Relaxed structures: Cu3Sn

Films of Cu3Sn with (100) faces were cut to different thicknesses. Each has the bulk's composition, and bare surfaces. The in-plane lattice was held at the bulk's, and all atoms relaxed.

Cu3Sn (Pmmn), relaxed in PBE (VASP):
{"group": "Pmmn", "origin": 2, "cell": {"a": 4.335, "b": 5.497, "c": 4.913}, "sites": [["Cu", "2b", 0.25, 0.75, 0.2955], ["Cu", "4e", 0.25, 0.0031, 0.8466], ["Sn", "2a", 0.25, 0.25, 0.3459]]}

The (100) surface of Cu3Sn (Pmmn), 8.7 Å film, relaxed in PBE (VASP):
16
Lattice="5.4954 0 0 0 4.9141 0 0 0 19.4965" pbc="T T F"
Sn 2.748 1.686 6.278
Cu 1.424 4.161 6.544
Cu 4.071 4.161 6.544
Cu 0 1.412 6.56
Sn 0 3.217 8.596
Cu 1.436 0.777 8.681
Cu 4.059 0.777 8.681
Cu 2.748 3.373 8.693
Cu 0 1.541 10.803
Cu 1.312 4.137 10.815
Cu 4.184 4.137 10.815
Sn 2.748 1.697 10.9
Cu 2.748 3.502 12.936
Cu 1.323 0.753 12.952
Cu 4.172 0.753 12.952
Sn 0 3.228 13.219
